Relaxed structures: LaYAlGaO6

Biaxial strain was applied to LaYAlGaO6 in the (0001) plane. Positive strain is tensile. Indices refer to the conventional cell of the ordered crystal (R3). The atoms and the rest of the lattice relaxed, so that the only stress is the imposed one.

LaYAlGaO6 (R3), -3% biaxial strain in the (0001) plane, relaxed in PBE (VASP):
{"group": "R3", "cell": {"a": 5.293, "c": 13.49}, "sites": [["Al", "3a", 0, 0, 0.2489], ["Ga", "3a", 0, 0, 0.7503], ["La", "3a", 0, 0, 0.9956], ["O", "9b", 0.0143, 0.4522, 0.0037], ["O", "9b", 0.0895, 0.7502, 0.8373], ["Y", "3a", 0, 0, 0.4822]]}

LaYAlGaO6 (R3), -1.5% biaxial strain in the (0001) plane, relaxed in PBE (VASP):
{"group": "R3", "cell": {"a": 5.375, "c": 13.349}, "sites": [["Al", "3a", 0, 0, 0.7512], ["Ga", "3a", 0, 0, 0.2502], ["La", "3a", 0, 0, 0.0034], ["O", "9b", 0.0068, 0.5863, 0.4965], ["O", "9b", 0.1149, 0.3485, 0.3296], ["Y", "3a", 0, 0, 0.5169]]}

LaYAlGaO6 (R3), +1.5% biaxial strain in the (0001) plane, relaxed in PBE (VASP):
{"group": "R3", "cell": {"a": 5.538, "c": 13.113}, "sites": [["Al", "3a", 0, 0, 0.7514], ["Ga", "3a", 0, 0, 0.2511], ["La", "3a", 0, 0, 0.0022], ["O", "9b", 0.0084, 0.5918, 0.4972], ["O", "9b", 0.1082, 0.3503, 0.3291], ["Y", "3a", 0, 0, 0.5164]]}

LaYAlGaO6 (R3), +3% biaxial strain in the (0001) plane, relaxed in PBE (VASP):
{"group": "R3", "cell": {"a": 5.62, "c": 13.014}, "sites": [["Al", "3a", 0, 0, 0.7515], ["Ga", "3a", 0, 0, 0.2514], ["La", "3a", 0, 0, 0.0017], ["O", "9b", 0.0093, 0.5943, 0.4974], ["O", "9b", 0.1054, 0.3514, 0.3288], ["Y", "3a", 0, 0, 0.5165]]}

LaYAlGaO6 (R3), +3% biaxial strain in the (0001) plane, other dimensions held, relaxed in PBE (VASP):
{"group": "R3", "cell": {"a": 5.62, "c": 13.224}, "sites": [["Al", "3a", 0, 0, 0.752], ["Ga", "3a", 0, 0, 0.2513], ["La", "3a", 0, 0, 0.0027], ["O", "9b", 0.0089, 0.5946, 0.4968], ["O", "9b", 0.1058, 0.3524, 0.3279], ["Y", "3a", 0, 0, 0.5197]]}
